Relaxed structures: Sb6SSe3Te5

Sheets with different numbers of layers were taken from layered Sb6SSe3Te5, stacked as in the bulk. Each sheet stands free in vacuum, and its atoms and in-plane lattice relaxed.

Sb6SSe3Te5 (Cm), relaxed in rVV10 (our DFT code):
{"group": "Cm", "cell": {"a": 19.998, "b": 4.26, "c": 13.997, "beta": 128.25}, "sites": [["S", "2a", 0.1722, 0.5, 0.3359], ["Sb", "2a", 0.0382, 0.5, 0.8688], ["Sb", "2a", 0.1319, 0, 0.4486], ["Sb", "2a", 0.1994, 0, 0.2133], ["Sb", "2a", 0.2998, 0.5, 0.8049], ["Sb", "2a", 0.356, 0.5, 0.5193], ["Sb", "2a", 0.4643, 0, 0.1368], ["Se", "2a", 0.2909, 0, 0.94], ["Se", "2a", 0.377, 0, 0.4035], ["Se", "2a", 0.4515, 0.5, 0.2628], ["Te", "2a", 0.0532, 0, 0.7305], ["Te", "2a", 0.1084, 0.5, 0.5784], ["Te", "2a", 0.2262, 0.5, 0.0848], ["Te", "2a", 0.332, 0, 0.6695], ["Te", "2a", 0.499, 0.5, 0.003]]}

Sb6SSe3Te5 (Cm), relaxed in r2SCAN+D3(BJ) (our DFT code):
{"group": "Cm", "cell": {"a": 20.216, "b": 4.161, "c": 13.882, "beta": 129.32}, "sites": [["S", "2a", 0.3214, 0, 0.6608], ["Sb", "2a", 0.0347, 0.5, 0.8633], ["Sb", "2a", 0.1506, 0, 0.4838], ["Sb", "2a", 0.1937, 0, 0.1926], ["Sb", "2a", 0.3024, 0.5, 0.787], ["Sb", "2a", 0.3681, 0.5, 0.5502], ["Sb", "2a", 0.4634, 0, 0.1327], ["Se", "2a", 0.0469, 0, 0.7394], ["Se", "2a", 0.1295, 0.5, 0.5971], ["Se", "2a", 0.2015, 0.5, 0.0566], ["Te", "2a", 0.0017, 0, 0.9978], ["Te", "2a", 0.1694, 0.5, 0.3311], ["Te", "2a", 0.2783, 0, 0.9159], ["Te", "2a", 0.3885, 0, 0.4226], ["Te", "2a", 0.4499, 0.5, 0.269]]}

Sb6SSe3Te5 (Cm), relaxed in r2SCAN+D4 (our DFT code):
{"group": "Cm", "cell": {"a": 20.385, "b": 4.168, "c": 13.949, "beta": 129.49}, "sites": [["S", "2a", 0.3201, 0, 0.6601], ["Sb", "2a", 0.0341, 0.5, 0.8632], ["Sb", "2a", 0.1528, 0, 0.4853], ["Sb", "2a", 0.1919, 0, 0.1914], ["Sb", "2a", 0.3026, 0.5, 0.7876], ["Sb", "2a", 0.3686, 0.5, 0.5495], ["Sb", "2a", 0.4637, 0, 0.1337], ["Se", "2a", 0.0462, 0, 0.7397], ["Se", "2a", 0.1313, 0.5, 0.5976], ["Se", "2a", 0.1994, 0.5, 0.0555], ["Te", "2a", 0.0019, 0, 0.998], ["Te", "2a", 0.1696, 0.5, 0.331], ["Te", "2a", 0.2793, 0, 0.9164], ["Te", "2a", 0.388, 0, 0.4223], ["Te", "2a", 0.4505, 0.5, 0.2687]]}

A sheet of Sb6SSe3Te5 (Cm), 1 layer, relaxed in HSE06+D3 (VASP):
15
Lattice="10.9765 0.0129 0 -0.7784 4.0471 0 0 0 20.3179" pbc="T T F"
Te 4.881 0.939 6.475
Se 0.577 2.209 6.646
Se 7.879 3.614 6.573
Sb 2.228 0.429 8.142
Sb 9.377 1.804 8.079
Sb 5.637 3.183 8.141
Te 3.107 2.696 9.999
Te 0.019 0.004 10.057
S 6.965 1.34 10.263
Sb 4.917 0.946 11.854
Sb 7.729 3.585 11.929
Sb 0.822 2.257 12.211
Se 5.527 3.161 13.432
Te 9.27 1.783 13.697
Te 2.451 0.472 13.818

A sheet of Sb6SSe3Te5 (Cm), 1 layer, relaxed in rVV10 (our DFT code):
15
Lattice="11.1791 0.002 0 -0.7969 4.1433 0 0 0 20.3179" pbc="T T F"
Te 4.948 0.952 6.425
Se 0.656 2.274 6.533
Se 8.019 3.691 6.549
Sb 2.342 0.451 8.003
Sb 9.552 1.837 8.071
Sb 5.737 3.252 8.207
Te 3.165 2.757 10.032
Te 0.019 0.004 10.102
S 7.171 1.379 10.103
Sb 7.845 3.657 11.9
Sb 4.896 0.942 12.018
Sb 0.793 2.301 12.195
Se 5.597 3.225 13.566
Te 9.405 1.809 13.731
Te 2.53 0.487 13.881

A sheet of Sb6SSe3Te5 (Cm), 1 layer, relaxed in r2SCAN+D3(BJ) (our DFT code):
15
Lattice="10.9672 0.0005 0 -0.7824 4.0674 0 0 0 20.3179" pbc="T T F"
Te 4.866 0.936 6.501
Se 0.631 2.23 6.616
Se 7.88 3.625 6.589
Sb 2.288 0.44 8.088
Sb 9.378 1.804 8.083
Sb 5.639 3.194 8.231
Te 3.113 2.708 10.023
Te 0.01 0.002 10.087
S 7.006 1.348 10.155
Sb 7.692 3.588 11.871
Sb 4.821 0.927 11.961
Sb 0.78 2.259 12.15
Se 5.487 3.164 13.488
Te 9.235 1.776 13.668
Te 2.468 0.475 13.806

A sheet of Sb6SSe3Te5 (Cm), 1 layer, relaxed in r2SCAN+D4 (our DFT code):
15
Lattice="10.9964 0.0025 0 -0.7837 4.0744 0 0 0 20.3179" pbc="T T F"
Te 4.886 0.94 6.495
Se 0.618 2.231 6.62
Se 7.902 3.632 6.576
Sb 2.277 0.438 8.104
Sb 9.404 1.809 8.072
Sb 5.654 3.2 8.205
Te 3.121 2.713 10.014
Te 0.011 0.002 10.078
S 7.004 1.347 10.196
Sb 4.858 0.934 11.933
Sb 7.719 3.597 11.89
Sb 0.792 2.265 12.17
Se 5.509 3.172 13.474
Te 9.267 1.782 13.681
Te 2.468 0.475 13.81

A sheet of Sb6SSe3Te5 (Cm), 2 layers, relaxed in HSE06+D3 (VASP):
30
Lattice="10.9873 0.0117 0 -0.7796 4.0533 0 0 0 30.2424" pbc="T T F"
Te 4.888 0.94 6.382
Se 7.886 3.618 6.48
Se 0.582 2.214 6.554
Sb 2.235 0.43 8.049
Sb 9.384 1.805 7.973
Sb 5.634 3.185 8.051
Te 3.112 2.7 9.906
Te 0.019 0.004 9.956
S 6.968 1.34 10.162
Sb 4.939 0.95 11.757
Sb 7.739 3.59 11.831
Sb 0.802 2.256 12.094
Se 5.546 3.168 13.337
Te 9.279 1.785 13.594
Te 2.432 0.468 13.711
Te 3.345 2.745 16.525
Se 7.109 1.367 16.585
Se 10.036 4.032 16.661
Sb 7.854 3.612 18.087
Sb 4.896 0.942 18.189
Sb 0.703 2.237 18.171
Te 2.348 0.452 20.018
Te 9.451 1.818 20.065
S 5.432 3.146 20.301
Sb 3.387 2.753 21.885
Sb 6.976 1.342 21.95
Sb 0.055 0.011 22.223
Se 4.765 0.917 23.456
Te 7.739 3.59 23.715
Te 0.9 2.275 23.828

A sheet of Sb6SSe3Te5 (Cm), 2 layers, relaxed in rVV10 (our DFT code):
30
Lattice="11.2199 0.0008 0 -0.8003 4.1606 0 0 0 30.2424" pbc="T T F"
Te 4.959 0.954 6.407
Se 0.659 2.284 6.51
Se 8.031 3.702 6.508
Sb 2.342 0.45 7.978
Sb 9.57 1.841 8.011
Sb 5.748 3.263 8.178
Te 3.184 2.77 10.007
Te 10.412 4.16 10.038
S 7.18 1.381 10.083
Sb 7.867 3.67 11.875
Sb 4.928 0.948 11.98
Sb 0.761 2.304 12.109
Se 5.633 3.241 13.55
Te 9.451 1.818 13.696
Te 2.476 0.476 13.806
Te 3.428 2.817 16.443
Se 7.246 1.394 16.476
Se 10.323 4.143 16.47
Sb 0.794 2.31 17.994
Sb 8.033 3.702 17.991
Sb 5.022 0.966 18.211
Te 2.402 0.462 19.984
Te 9.645 1.855 20.031
S 5.619 3.238 20.129
Sb 7.118 1.369 21.877
Sb 3.372 2.806 21.97
Sb 0.025 0.005 22.153
Se 4.841 0.931 23.515
Te 7.884 3.674 23.7
Te 0.949 2.34 23.819

A sheet of Sb6SSe3Te5 (Cm), 2 layers, relaxed in r2SCAN+D3(BJ) (our DFT code):
30
Lattice="10.9859 0.0005 0 -0.7837 4.0745 0 0 0 30.2424" pbc="T T F"
Te 4.87 0.937 6.441
Se 7.884 3.629 6.51
Se 0.624 2.233 6.554
Sb 2.278 0.438 8.032
Sb 9.382 1.805 7.993
Sb 5.634 3.196 8.164
Te 3.118 2.712 9.959
Te 10.197 4.074 10.002
S 6.991 1.345 10.115
Sb 7.7 3.594 11.812
Sb 4.845 0.932 11.885
Sb 0.753 2.257 12.061
Se 5.511 3.173 13.426
Te 9.253 1.78 13.602
Te 2.427 0.467 13.72
Te 3.364 2.76 16.53
Se 7.116 1.369 16.553
Se 10.086 4.053 16.591
Sb 7.868 3.626 18.041
Sb 0.76 2.259 18.096
Sb 4.918 0.946 18.247
Te 2.364 0.455 20.006
Te 9.446 1.817 20.052
S 5.471 3.165 20.206
Sb 6.965 1.34 21.882
Sb 3.32 2.751 21.937
Sb 0.03 0.006 22.146
Se 4.744 0.913 23.471
Te 7.726 3.599 23.674
Te 0.919 2.289 23.788

A sheet of Sb6SSe3Te5 (Cm), 2 layers, relaxed in r2SCAN+D4 (our DFT code):
30
Lattice="11.0169 0.0026 0 -0.7851 4.0819 0 0 0 30.2424" pbc="T T F"
Te 4.905 0.943 6.395
Se 0.619 2.236 6.52
Se 7.92 3.64 6.458
Sb 9.423 1.812 7.943
Sb 2.277 0.438 8.013
Sb 5.66 3.205 8.096
Te 3.137 2.72 9.91
Te 0.009 0.002 9.956
S 7 1.346 10.125
Sb 4.902 0.943 11.815
Sb 7.743 3.606 11.801
Sb 0.778 2.266 12.053
Se 5.545 3.183 13.375
Te 9.295 1.788 13.585
Te 2.438 0.469 13.698
Se 7.128 1.371 16.574
Te 3.364 2.764 16.551
Se 10.09 4.057 16.632
Sb 0.732 2.257 18.146
Sb 7.879 3.632 18.069
Sb 4.917 0.946 18.248
Te 2.359 0.454 20.034
Te 9.462 1.82 20.079
S 5.457 3.166 20.279
Sb 6.98 1.343 21.941
Sb 3.344 2.76 21.945
Sb 0.028 0.005 22.205
Se 4.754 0.914 23.496
Te 7.743 3.606 23.725
Te 0.899 2.289 23.834
